Relaxed structures: Hf2TiVO8

In Hf2TiVO8, one O atom in 16 (site 3 of 8) was replaced by F, P or Cl. All runs used one cell of 24 atoms, in which the atoms and the lattice relaxed.

F substituting for O (site 3 of 8) in Hf2TiVO8 (Pm), 1 in 16, spin-polarized, relaxed in PBEsol:
24
Lattice="-6.2902 -3.9097 0.1007 6.2902 -3.9097 -0.1007 -0.1512 3.9097 8.999" pbc="T T T"
O 2.931 -3.918 0.668
O -3.36 -3.901 0.769
Hf 3.061 -1.955 1.228
Hf -3.088 -1.955 1.254
O -1.453 -1.955 2.213
O 4.706 -1.955 2.23
F -4.727 -1.955 2.479
O 1.557 -1.955 2.453
V -0.141 -5.865 3.329
V 0.013 -1.955 3.28
O -0.022 -3.914 3.666
O -0.022 0.005 3.666
O -0.186 -1.955 5.196
O -0.348 1.955 5.208
Hf -0.118 -3.9 5.711
Hf -0.118 -0.01 5.711
O 1.586 0.01 6.675
O -4.705 -0.01 6.776
O -1.719 -3.848 6.855
O -1.719 -0.062 6.855
Ti 3.053 0.026 7.691
Ti -3.237 -0.026 7.792
O 3.186 -1.955 8.134
O -3.234 -1.955 8.249

P substituting for O (site 3 of 8) in Hf2TiVO8 (Pm), 1 in 16, spin-polarized, relaxed in PBEsol:
24
Lattice="-5.8051 -3.8158 0.1396 5.8051 -3.8158 -0.1396 -0.2 3.8158 9.2247" pbc="T T T"
O 2.775 -3.814 0.693
O -3.03 -3.817 0.832
Hf 3.147 -1.908 1.222
Hf -2.562 -1.908 1.289
O -0.767 -5.724 1.846
O -0.733 -1.908 1.805
O 1.882 -1.908 2.826
V 0.255 -1.908 3.323
V 0.091 -5.724 3.399
P -3.575 -1.908 3.619
O -0.172 -3.794 3.698
O -0.172 -0.021 3.698
O 5.319 -1.908 5.068
O 0.005 -1.908 5.262
Hf -0.47 -3.791 5.785
Hf -0.47 -0.025 5.785
O 3.608 0.114 6.509
O -2.197 -0.114 6.649
O 0.828 -3.908 7.246
O 0.828 0.092 7.246
Ti 2.47 0.02 7.898
Ti -3.335 -0.02 8.038
O 2.735 -1.908 8.29
O -3.058 -1.908 8.532

Cl substituting for O (site 3 of 8) in Hf2TiVO8 (Pm), 1 in 16, spin-polarized, relaxed in PBEsol:
24
Lattice="-6.2254 -3.8594 0.0328 6.2254 -3.8594 -0.0328 -0.0477 3.8594 9.024" pbc="T T T"
O 2.878 -3.892 0.745
O -3.348 -3.827 0.778
Hf -2.827 -1.93 1.23
Hf 3.115 -1.93 1.248
O -1.029 -1.93 1.822
O -1.261 -5.789 1.856
O 1.788 -1.93 2.714
V -0.143 -5.789 3.223
V 0.135 -1.93 3.22
Cl -3.897 -1.93 3.466
O -0.093 -3.869 3.608
O -0.093 0.01 3.608
O -0.138 -1.93 5.108
O -0.244 1.93 5.213
Hf -0.185 -3.855 5.698
Hf -0.185 -0.005 5.698
O -1.84 -0.105 6.736
O 4.385 0.105 6.704
O 1.424 -3.798 6.824
O 1.424 -0.062 6.824
Ti 2.939 0.003 7.747
Ti -3.286 -0.003 7.78
O 3.2 -1.93 8.181
O -3.293 -1.93 8.257
